Orthorhombic Ru3WNi2Cu2Al8 from first principles

This crystal was modelled from Ru2NiCuAl4 (Pmmm; itself made from AlCu by substitution) by replacing 25% of the Ru by W in an ordered pattern.

How was it computed?
r2SCAN: meta-GGA DFT (our DFT code), gave the structure
HSE06: hybrid DFT (our DFT code), at the r2SCAN geometry
PBEsol: plane-wave DFT (our DFT code), relaxed for itself

Computing times, on virtual CPUs of a shared AMD EPYC server
Method | k-points | One run
r2SCAN (our DFT code) | 6×6×6 | 1.9 min on 1 CPU
r2SCAN (VASP) | 6×6×6 | not given
PBEsol (our DFT code) | 6×6×6 | 77 s on 1 CPU
r2SCAN (our DFT code, second run) | 6×6×6 | 84 s on 1 CPU
HISS+SOC (our DFT code) | 6×6×6 | 7.6 min on 16 CPUs
HSE06 (our DFT code) | 6×6×6 | 2.1 min on 8 CPUs
One run is the wall time to compute the 16-atom cell from scratch, at fixed geometry with those k-points, plus any analysis of its bands, orbitals and charges, which differs between methods.

The properties listed below are for a state with no moment on Ni. HSE06 tends to make a metal's bands too wide and its moments too large, so a GGA is often nearer to measurement. The density of states is a broadened average over interpolated bands, and can be 20% or more from the value at the Fermi level itself.

Where are the atoms?
data_Ru3WNi2Cu2Al8
_symmetry_space_group_name_H-M 'Fmmm'
_symmetry_Int_Tables_number 69
_cell_length_a 6.206
_cell_length_b 11.33
_cell_length_c 11.975
_cell_angle_alpha 90
_cell_angle_beta 90
_cell_angle_gamma 90
loop_
_atom_site_label
_atom_site_fract_x
_atom_site_fract_y
_atom_site_fract_z
Al1 0.2375 0.125 0.124
Ni1 0 0.2564 0
Cu1 0 0.25 0.25
W1 0 0 0.5
Ru1 0 0 0
Ru2 0 0 0.2541

What does the calculation predict?
Property | Method and value
Formation energy (eV/atom) | r2SCAN gives −0.464, PBEsol gives −0.426
Volume per atom (Å³) | r2SCAN gives 13.16, PBEsol gives 13.08
Bulk modulus (GPa) | PBEsol gives 176
Density of states within 0.4 eV of E_F (states/eV per atom) | r2SCAN gives 0.48, HSE06 gives 0.35, PBEsol gives 0.52
Shear modulus (GPa) | PBEsol gives 63
Debye temperature from elasticity (K) | PBEsol gives 412

It has no band gap in r2SCAN. It has none in HISS+SOC or HSE06 either.

What is known of its stability?
At 0 K, PBEsol finds no imaginary vibration at the zone centre.